FeGaGe (Fddd)

The starting structure is Materials Project mp-1225119.

VASP relaxed the atoms and the lattice in PBE, with PBE PAW potentials (Fe_pv, Ga_d, Ge_d), a 520 eV cutoff, Gaussian smearing of 0.1 eV and 6×6×6 k-points along the computed cell's own vectors. The spins are collinear and spin–orbit coupling is left out, so no moment has an orbital part. An atom's moment is the part within a sphere round it, so the atoms' moments needn't add up to the cell's. In a test, such moments on V to Ni lay typically 0.2 to 0.4 μB from measured ordered moments. In a test, a search of spin orders like the one below ended with antiparallel spins for three in four known antiferromagnets, and with parallel ones for seven in eight ferromagnets.

Computing times, on virtual CPUs of a shared server
Method | k-points | Work | Runs | Total CPU time
PBE (VASP) | 6×6×6 | 1 cell of 12 atoms, relaxed | 6 | 5 h
A total includes any relaxation, mostly from another method's geometry, and further runs for band edges, spin states, other properties or references, whose cells and meshes can differ.

The PBE formation energy is against the pure elements, each relaxed by the same method, and has no fitted corrections. In a test on known compounds, such values lay typically 0.05 eV per atom from measured enthalpies, and over 0.18 in one case of ten. It doesn't show whether the crystal is stable against other compounds.

Property | Method and value
Net spin moment of the 12-atom cell | PBE gives 4.86 μB
Formation energy | PBE gives −0.116 eV/atom
Volume | PBE gives 14.52 Å³ per atom

In PBE the state given has parallel spins, and no gap or one of under 0.1 eV. Its spins started with sizes of 3 μB on Fe. The crystal was first relaxed from a start with parallel spins, and two other patterns of signs were then tried at that geometry. The first state is the one given. The nearest other had antiparallel spins that cancel, and lay 10 meV per atom of Fe above it. An order that wasn't tried may lie lower. The relaxation kept the symmetry of the atoms and their starting spins. Any distortions of under 0.02 Å were then averaged out.

The crystal is orthorhombic (Fddd). Its 12-atom cell in fractional coordinates:
a, b, c = 5.015, 5.015, 8.371 Å; α, β, γ = 98.67°, 81.33°, 60.23°
Fe 0.6283 0.3717 0.7433
Fe 0.3717 0.6283 0.2567
Fe 0.6217 0.8783 0.7567
Fe 0.8783 0.6217 0.2433
Ga 0.9144 0.0856 0.1712
Ga 0.0856 0.9144 0.8288
Ga 0.3356 0.1644 0.3288
Ga 0.1644 0.3356 0.6712
Ge 0.3382 0.3382 0
Ge 0.6618 0.6618 0
Ge 0.9118 0.9118 0.5
Ge 0.5882 0.5882 0.5

Spin moments in μB, in the same order of atoms:
PBE: 1.31 1.31 1.31 1.31 −0.02 −0.02 −0.02 −0.02 −0.05 −0.05 −0.05 −0.05